Relaxed structures: Mo2Ru3Co2

The amount of Ti in Mo2Ru3Co2 was varied, by putting it in place of one Mo atom (site 1 of 4) in cells of 42 and 14 atoms. In each cell the atoms and the lattice relaxed.

Ti substituting for Mo (site 1 of 4) in Mo2Ru3Co2 (P3m1), 8.33% Ti, spin-polarized, relaxed in PBEsol:
{"group": "P31m", "cell": {"a": 4.648, "c": 29.523}, "sites": [["Co", "1a", 0, 0, 0.0289], ["Co", "1a", 0, 0, 0.7596], ["Co", "2b", "1/3", "2/3", 0.0292], ["Co", "2b", "1/3", "2/3", 0.7595], ["Co", "3c", 0, 0.6566, 0.2419], ["Co", "3c", 0, 0.6662, 0.966], ["Mo", "1a", 0, 0, 0.4679], ["Mo", "2b", "1/3", "2/3", 0.171], ["Mo", "2b", "1/3", "2/3", 0.4677], ["Mo", "3c", 0, 0.6667, 0.6893], ["Mo", "3c", 0, 0.6672, 0.3837], ["Ru", "1a", 0, 0, 0.31], ["Ru", "1a", 0, 0, 0.6151], ["Ru", "1a", 0, 0, 0.898], ["Ru", "2b", "1/3", "2/3", 0.3115], ["Ru", "2b", "1/3", "2/3", 0.6152], ["Ru", "2b", "1/3", "2/3", 0.8981], ["Ru", "3c", 0, 0.6665, 0.5415], ["Ru", "3c", 0, 0.6666, 0.8275], ["Ru", "3c", 0, 0.6703, 0.0969], ["Ti", "1a", 0, 0, 0.1755]]}

Ti substituting for Mo (site 1 of 4) in Mo2Ru3Co2 (P3m1), 25% Ti, spin-polarized, relaxed in PBEsol:
14
Lattice="2.7185 0.0046 -0.0141 -1.3553 2.3094 0.0051 -0.1545 -0.0245 29.3178" pbc="T T T"
Co 0.012 1.644 0.906
Ru 1.382 0.866 2.925
Ti 0.038 0.894 5.06
Co 1.403 0.66 7.038
Ru 0.068 1.431 9.087
Mo 1.436 0.665 11.221
Mo -0.232 1.624 13.692
Ru 1.136 0.873 15.857
Ru -0.202 1.624 18.036
Mo 1.166 0.876 20.209
Co -0.179 1.626 22.288
Ru 1.19 0.865 24.281
Ru -0.16 1.621 26.369
Co 1.208 0.863 28.366
